Crystal record: Ba2SrY3Ag3Sn3 (Imm2)

Ba2SrY3Ag3Sn3 was built from SrYAgIn (F-43m) by replacing 66.7% of the Sr by Ba in an ordered pattern, then replacing In by Sn.

The geometry is from r2SCAN (our DFT code, 500 eV cutoff) under symmetry constraints. Values from the hybrid HSE06 (our DFT code), PBEsol (our DFT code) and the machine-learned potential SevenNet-0 follow a separate relaxation.

Computing times, on virtual CPUs of a shared AMD EPYC server
Method | k-points | One run
r2SCAN (our DFT code) | 6×6×6 | 1.7 min on 2 CPUs
PBEsol (our DFT code) | 6×6×6 | 2.4 min on 1 CPU
r2SCAN+SOC (our DFT code) | 6×6×6 | 6 min on 6 CPUs
OFR2 (VASP) | 6×6×6 | not given
HSE06 (our DFT code) | 6×6×6 | 77 s on 16 CPUs
HSE12 (our DFT code) | 6×6×6 | 73 s on 16 CPUs
SevenNet-0 | n/a | under 1 s on 1 CPU
One run is the wall time to compute the 12-atom cell from scratch, at fixed geometry with those k-points, plus any analysis of its bands, orbitals and charges, which differs between methods.

HSE06 tends to make a metal's bands too wide and its moments too large, so a GGA is often nearer to measurement. The density of states is a broadened average over interpolated bands, and can be 20% or more from the value at the Fermi level itself.

Orthorhombic, Imm2 (No. 44), with a = 5.498 Å, b = 16.564 Å, c = 7.779 Å
Ba 4d (0, 0.1658, 0.999)
Sr 2b (0, 1/2, 0.002)
Y 4d (0, 0.1670, 0.498), 2b (1/2, 0, 0.002)
Ag 4d (0, 0.3407, 0.762), 2a (0, 0, 0.729)
Sn 2a (0, 0, 0.263), 4d (0, 0.3370, 0.243)

Formation energy (eV/atom): r2SCAN gives −0.480, HSE06 gives −0.474, PBEsol gives −0.448, SevenNet-0 gives −0.446
Volume per atom (Å³): r2SCAN gives 29.52, HSE06 gives 29.70, PBEsol gives 28.22, SevenNet-0 gives 30.23
Density of states within 0.4 eV of E_F (states/eV per atom): r2SCAN gives 0.53, HSE06 gives 0.45, PBEsol gives 0.60

It has no band gap in r2SCAN. It has none in HSE06 or HSE12 either.

At 0 K, SevenNet-0 finds almost no stiffness against one strain.